Relaxed structures: GaTe

One point defect at a time was put into a sheet of GaTe: Te-on-Ga antisite (site 2 of 3); Ga vacancy (site 3 of 3). The perfect cell has 36 atoms. Its lattice was held, and the atoms relaxed.

A neutral Te-on-Ga antisite (site 2 of 3) in a sheet of GaTe, 36-atom cell, spin-polarized, relaxed in PBEsol (GPAW):
36
Lattice="2.0792 -12.0169 0 10.5179 8.0081 0 0 0 18.4316" pbc="T T F"
Te 6.329 -5.124 6.503
Te 5.626 -1.059 6.503
Te 5.144 2.953 6.751
Te 3.242 -7.806 7.114
Te 2.414 -3.708 7.096
Te 1.818 0.43 7.114
Te 8.873 1.484 7.312
Te 8.163 5.589 7.312
Te 9.422 -2.495 7.443
Ga 4.937 -3.271 7.822
Ga 5.689 -7.263 7.955
Ga 4.304 0.741 7.955
Ga 8.31 -4.797 8.226
Ga 7.602 -0.701 8.226
Ga 7.248 3.317 8.29
Ga 2.289 -5.876 8.654
Ga 1.568 -1.708 8.654
Ga 2.827 -9.825 8.835
Ga 10.562 1.627 9.338
Ga 9.802 6.022 9.338
Ga 11.026 -2.218 9.558
Ga 4.844 -3.287 10.256
Ga 5.485 -7.275 10.375
Ga 4.108 0.684 10.375
Ga 8.22 -4.865 10.666
Ga 7.494 -0.668 10.666
Te 10.216 3.83 10.839
Te 3.565 -5.521 10.962
Te 2.889 -1.614 10.962
Te 7.457 3.353 10.965
Te 4.3 -9.57 11.054
Te 10.815 -4.373 11.159
Te 10.103 -0.258 11.159
Te 6.882 -2.935 11.908
Te 7.242 -6.763 12.211
Te 5.935 0.792 12.211

A neutral Ga vacancy (site 3 of 3) in a sheet of GaTe, 36-atom cell, relaxed in PBEsol (GPAW):
35
Lattice="2.0792 -12.0169 0 10.5179 8.0081 0 0 0 18.4316" pbc="T T F"
Te 6.209 -5.114 6.555
Te 5.468 -1.213 6.609
Te 4.742 2.98 6.609
Te 8.732 1.511 6.735
Te 9.577 -2.474 7.243
Te 8.189 5.548 7.243
Te 1.681 0.291 7.38
Te 2.802 -7.574 7.611
Te 2.173 -3.942 7.611
Ga 7.762 -0.59 7.887
Ga 7.113 3.164 7.887
Ga 5.452 -7.219 8.014
Ga 8.389 -4.737 8.036
Ga 4.789 -3.386 8.014
Ga 4.268 0.738 7.951
Ga 2.945 -9.809 9.023
Ga 1.558 -1.788 9.023
Ga 1.684 -5.897 9.542
Ga 11.038 -2.18 9.451
Ga 9.664 5.762 9.451
Ga 7.862 -0.584 10.323
Ga 7.208 3.192 10.323
Ga 5.538 -7.234 10.437
Ga 4.865 -3.342 10.437
Ga 4.292 0.743 10.375
Ga 8.365 -4.741 10.458
Te 10.501 -0.023 10.842
Te 9.883 3.55 10.842
Te 10.943 -4.295 11.057
Te 4.47 -9.572 11.198
Te 3.073 -1.5 11.198
Te 3.679 -5.552 11.44
Te 7.843 -6.989 11.774
Te 7.118 -2.799 11.774
Te 6.466 1.119 11.854
